Computed properties of AlGa2B3N3P3 (P-62m)

AlGa2B3N3P3 was derived from AlBNP (P-6m2; itself made from BN by substitution) by replacing 66.7% of the Al by Ga in an ordered pattern.

Method
We optimised the atoms and lattice with plane-wave PBE+D3(BJ) in VASP, keeping the symmetry. For comparison we relaxed it with r2SCAN+rVV10 (VASP) and PBEsol+D3(BJ) (GPAW).

Computing times, on virtual CPUs of a shared server
Method | k-points | One run
PBE+D3(BJ) (VASP) | 6×6×4 | not given
PBEsol+D3(BJ) (GPAW) | 6×6×4 | 6.6 min on 2 CPUs
r2SCAN+rVV10 (VASP) | 6×6×4 | not given
One run is the wall time to compute the 12-atom cell from scratch, at fixed geometry with those k-points, plus any analysis of its bands, orbitals and charges, which differs between methods.

The formation energy's elemental references include orthorhombic P.

Structure
The crystal is hexagonal (P-62m). Its primitive cell in extended XYZ format, in Å:
12
Lattice="4.778 0 -2.7586 -4.778 0 -2.7586 0 6.6519 0" pbc="T T T"
B 0 0 0
B -1.593 0 -2.759
B 1.593 0 -2.759
N 1.593 3.326 -0.956
N 0.031 3.326 -3.66
N 3.154 3.326 -3.66
Ga 0 3.326 0
Ga -1.593 3.326 -2.759
Al 1.593 3.326 -2.759
P 1.593 0 -4.598
P 0 0 -1.839
P 3.185 0 -1.839

Al has 3 N at 1.80 Å; Ga has 3 N at 1.86 Å; B has 3 P at 1.84 Å.

Properties
Property | Method and value
Band gap (eV) | PBE+D3(BJ) gives 0.23, r2SCAN+rVV10 gives 0.53, PBEsol+D3(BJ) gives 0.00
Formation energy (eV/atom) | PBE+D3(BJ) gives −0.202, PBEsol+D3(BJ) gives −0.136
Volume per atom (Å³) | PBE+D3(BJ) gives 14.61, r2SCAN+rVV10 gives 15.10, PBEsol+D3(BJ) gives 13.99
Bulk modulus (GPa) | PBE+D3(BJ) gives 81
Shear modulus (GPa) | PBE+D3(BJ) gives 46

Stability
At 0 K, PBE+D3(BJ) finds no imaginary vibration at the zone centre.